Relaxed structures: Zr2AuZn

In Zr2AuZn, every Zn atom was replaced by Cu, Ga or Ag. Each began in the structure of Zr2AuZn, and the atoms and the lattice relaxed within its symmetry.

Zr2AuZn (I4/mmm), relaxed in LDA (GPAW):
{"group": "I4/mmm", "cell": {"a": 4.156, "c": 8.211}, "sites": [["Au", "2a", 0, 0, 0], ["Zn", "2b", 0, 0, 0.5], ["Zr", "4d", 0, 0.5, 0.25]]}

Zr2AuZn (I4/mmm), relaxed in HSE12 (our DFT code):
{"group": "I4/mmm", "cell": {"a": 4.305, "c": 8.233}, "sites": [["Au", "2a", 0, 0, 0], ["Zn", "2b", 0, 0, 0.5], ["Zr", "4d", 0, 0.5, 0.25]]}

Zr2AuCu (I4/mmm), relaxed in LDA (GPAW):
{"group": "I4/mmm", "cell": {"a": 4.142, "c": 8.039}, "sites": [["Au", "2a", 0, 0, 0], ["Cu", "2b", 0, 0, 0.5], ["Zr", "4d", 0, 0.5, 0.25]]}

Zr2AuCu (I4/mmm), relaxed in r2SCAN (our DFT code):
{"group": "I4/mmm", "cell": {"a": 4.261, "c": 8.069}, "sites": [["Au", "2a", 0, 0, 0], ["Cu", "2b", 0, 0, 0.5], ["Zr", "4d", 0, 0.5, 0.25]]}

Zr2AuCu (I4/mmm), relaxed in HSE06 (our DFT code):
{"group": "I4/mmm", "cell": {"a": 4.338, "c": 7.882}, "sites": [["Au", "2a", 0, 0, 0], ["Cu", "2b", 0, 0, 0.5], ["Zr", "4d", 0, 0.5, 0.25]]}

Zr2AuCu (I4/mmm), relaxed in HSE12 (our DFT code):
{"group": "I4/mmm", "cell": {"a": 4.353, "c": 7.848}, "sites": [["Au", "2a", 0, 0, 0], ["Cu", "2b", 0, 0, 0.5], ["Zr", "4d", 0, 0.5, 0.25]]}

Zr2AuGa (I4/mmm), relaxed in LDA (GPAW):
{"group": "I4/mmm", "cell": {"a": 4.229, "c": 8.073}, "sites": [["Au", "2a", 0, 0, 0], ["Ga", "2b", 0, 0, 0.5], ["Zr", "4d", 0, 0.5, 0.25]]}

Zr2AuGa (I4/mmm), relaxed in r2SCAN (our DFT code):
{"group": "I4/mmm", "cell": {"a": 4.337, "c": 8.129}, "sites": [["Au", "2a", 0, 0, 0], ["Ga", "2b", 0, 0, 0.5], ["Zr", "4d", 0, 0.5, 0.25]]}

Zr2AuGa (I4/mmm), relaxed in HSE06 (our DFT code):
{"group": "I4/mmm", "cell": {"a": 4.354, "c": 8.082}, "sites": [["Au", "2a", 0, 0, 0], ["Ga", "2b", 0, 0, 0.5], ["Zr", "4d", 0, 0.5, 0.25]]}

Zr2AuGa (I4/mmm), relaxed in HSE12 (our DFT code):
{"group": "I4/mmm", "cell": {"a": 4.363, "c": 8.048}, "sites": [["Au", "2a", 0, 0, 0], ["Ga", "2b", 0, 0, 0.5], ["Zr", "4d", 0, 0.5, 0.25]]}

Zr2AuAg (I4/mmm), relaxed in PBEsol (our DFT code):
{"group": "I4/mmm", "cell": {"a": 4.237, "c": 8.402}, "sites": [["Ag", "2b", 0, 0, 0.5], ["Au", "2a", 0, 0, 0], ["Zr", "4d", 0, 0.5, 0.25]]}

Zr2AuAg (I4/mmm), relaxed in LDA (GPAW):
{"group": "I4/mmm", "cell": {"a": 4.186, "c": 8.351}, "sites": [["Ag", "2b", 0, 0, 0.5], ["Au", "2a", 0, 0, 0], ["Zr", "4d", 0, 0.5, 0.25]]}

Zr2AuAg (I4/mmm), relaxed in HSE06 (our DFT code):
{"group": "I4/mmm", "cell": {"a": 4.313, "c": 8.41}, "sites": [["Ag", "2b", 0, 0, 0.5], ["Au", "2a", 0, 0, 0], ["Zr", "4d", 0, 0.5, 0.25]]}

Zr2AuAg (I4/mmm), relaxed in HSE12 (our DFT code):
{"group": "I4/mmm", "cell": {"a": 4.322, "c": 8.393}, "sites": [["Ag", "2b", 0, 0, 0.5], ["Au", "2a", 0, 0, 0], ["Zr", "4d", 0, 0.5, 0.25]]}

Zr2AuAg (I4/mmm), held on the lattice of Zr2AuZn, relaxed in PBEsol (our DFT code):
{"group": "I4/mmm", "cell": {"a": 4.214, "c": 8.245}, "sites": [["Ag", "2b", 0, 0, 0.5], ["Au", "2a", 0, 0, 0], ["Zr", "4d", 0, 0.5, 0.25]]}

Zr2AuAg (I4/mmm), held on the lattice of Zr2AuZn, relaxed in LDA (GPAW):
{"group": "I4/mmm", "cell": {"a": 4.156, "c": 8.211}, "sites": [["Ag", "2b", 0, 0, 0.5], ["Au", "2a", 0, 0, 0], ["Zr", "4d", 0, 0.5, 0.25]]}

Zr2AuAg (I4/mmm), held on the lattice of Zr2AuZn, relaxed in r2SCAN (our DFT code):
{"group": "I4/mmm", "cell": {"a": 4.281, "c": 8.245}, "sites": [["Ag", "2b", 0, 0, 0.5], ["Au", "2a", 0, 0, 0], ["Zr", "4d", 0, 0.5, 0.25]]}

Zr2AuAg (I4/mmm), held on the lattice of Zr2AuZn, relaxed in HSE06 (our DFT code):
{"group": "I4/mmm", "cell": {"a": 4.284, "c": 8.287}, "sites": [["Ag", "2b", 0, 0, 0.5], ["Au", "2a", 0, 0, 0], ["Zr", "4d", 0, 0.5, 0.25]]}

Zr2AuAg (I4/mmm), held on the lattice of Zr2AuZn, relaxed in HSE12 (our DFT code):
{"group": "I4/mmm", "cell": {"a": 4.304, "c": 8.234}, "sites": [["Ag", "2b", 0, 0, 0.5], ["Au", "2a", 0, 0, 0], ["Zr", "4d", 0, 0.5, 0.25]]}
